Crystal record: CoV2C2 (Pnnm)

The starting structure is that of V2IrB2 (Pnnm), with Ir replaced by Co, and B replaced by C.

Method
VASP relaxed the atoms and the lattice in PBE, with PBE PAW potentials (C, V_pv, Co), a 520 eV cutoff, Gaussian smearing of 0.1 eV and 4×3×9 k-points along the computed cell's own vectors. The spins are collinear and spin–orbit coupling is left out, so no moment has an orbital part. An atom's moment is the part within a sphere round it, so the atoms' moments needn't add up to the cell's.

Computing times, on virtual CPUs of a shared server
Method | k-points | Work | Runs | Total CPU time
PBE (VASP) | 4×3×9 | 1 cell of 20 atoms, relaxed | 5 | 2.8 h
A total includes any relaxation, mostly from another method's geometry, and further runs for band edges, spin states, other properties or references, whose cells and meshes can differ.

The PBE formation energy is against the pure elements, each relaxed by the same method, and has no fitted corrections. In a test on known compounds, such values lay typically 0.05 eV per atom from measured enthalpies, and over 0.18 in one case of ten. It doesn't show whether the crystal is stable against other compounds.

Structure
The crystal is orthorhombic (Pnnm). Its 20-atom cell in POSCAR format:
CoV2C2
1.0
6.9334 0 0
0 8.5741 0
0 0 3.0023
C V Co
8 8 4
Direct
0.1589 0.4481 0.5
0.8411 0.5519 0.5
0.3411 0.9481 0
0.6589 0.0519 0
0.14 0.2664 0.5
0.86 0.7336 0.5
0.36 0.7664 0
0.64 0.2336 0
0.8402 0.1321 0.5
0.1598 0.8679 0.5
0.6598 0.6321 0
0.3402 0.3679 0
0.5551 0.8702 0.5
0.4449 0.1298 0.5
0.9449 0.3702 0
0.0551 0.6298 0
0.6363 0.3855 0.5
0.3637 0.6145 0.5
0.8637 0.8855 0
0.1363 0.1145 0

Spin moments in μB, in the same order of atoms:
PBE: 0.00 0.00 0.00 0.00 0.00 0.00 0.00 0.00 0.00 0.00 0.00 0.00 0.00 0.00 0.00 0.00 0.00 0.00 0.00 0.00

Results
Net spin moment of the 20-atom cell: PBE gives 0.00 μB
Formation energy: PBE gives −0.110 eV/atom
Volume: PBE gives 8.92 Å³ per atom

In PBE the state given has no atom with a moment of 0.1 μB or more, and no gap or one of under 0.1 eV. Its spins started with sizes of 2.5 μB on V and 2.5 μB on Co. The crystal was first relaxed from a start with parallel spins, and two other patterns of signs were then tried at that geometry. Both ended with much the same moments as the first. An order that wasn't tried may lie lower. The relaxation kept the symmetry of the atoms and their starting spins. Any distortions of under 0.02 Å were then averaged out.